Crystal record: Ba2CdCu (R3m)

This crystal was modelled from Ba2AgCu (R3m) by replacing Ag by Cd.

Method
We optimised the atoms and lattice with plane-wave r2SCAN in our DFT code, keeping the symmetry. For comparison we relaxed it with the hybrid HSE06 (our DFT code), PBEsol (our DFT code) and the machine-learned potential MACE-MPA-0.

Computing times, on virtual CPUs of a shared AMD EPYC server
Method | k-points | One run
r2SCAN (our DFT code) | 9×9×9 | 86 s on 1 CPU
PBEsol (our DFT code) | 9×9×9 | 55 s on 1 CPU
TPSS (VASP) | 9×9×9 | not given
TASK (VASP) | 9×9×9 | not given
HSE06 (our DFT code) | 7×7×7 | 95 s on 6 CPUs
HISS (our DFT code) | 7×7×7 | 90 s on 6 CPUs
MACE-MPA-0 | n/a | under 1 s on 1 CPU
One run is the wall time to compute the 4-atom cell from scratch, at fixed geometry with those k-points, plus any analysis of its bands, orbitals and charges, which differs between methods.

The Fermi velocity is from interpolated bands, which at times puts it 10 to 20% too low. HSE06 tends to make a metal's bands too wide and its moments too large, so a GGA is often nearer to measurement. The density of states is a broadened average over interpolated bands, and can be 20% or more from the value at the Fermi level itself.

Structure
The crystal is trigonal (R3m). Its primitive cell in fractional coordinates:
a, b, c = 4.725, 4.725, 8.977 Å; α, β, γ = 105.26°, 105.26°, 60°
Cu 0.5815 0.5815 0.7444
Cd 0.2481 0.2481 0.7443
Ba 0.9992 0.9992 0.9977
Ba 0.8302 0.8302 0.4906

Properties
Property | r2SCAN | HSE06 | PBEsol | MACE-MPA-0
Formation energy (eV/atom) | −0.136 | −0.149 | −0.111 | −0.133
Volume per atom (Å³) | 41.34 | 42.47 | 38.56 | 42.39
Bulk modulus (GPa) | n/a | n/a | 15 | 10
Density of states at E_F (states/eV per atom) | 0.88 | 0.77 | 0.87 | n/a
Shear modulus (GPa) | n/a | n/a | 5 | 5
Debye temperature from elasticity (K) | n/a | n/a | 102 | 102
Highest phonon at Γ (cm⁻¹) | 131 | 130 | 144 | 113
Mean Fermi velocity (10⁵ m/s) | 3.8 | 4.2 | 3.8 | n/a

It has no band gap in r2SCAN, and the states at the Fermi level are mainly Ba d and Ba s. It has none in HSE06 or HISS either.

Stability
At 0 K, r2SCAN finds no imaginary vibration at the zone centre.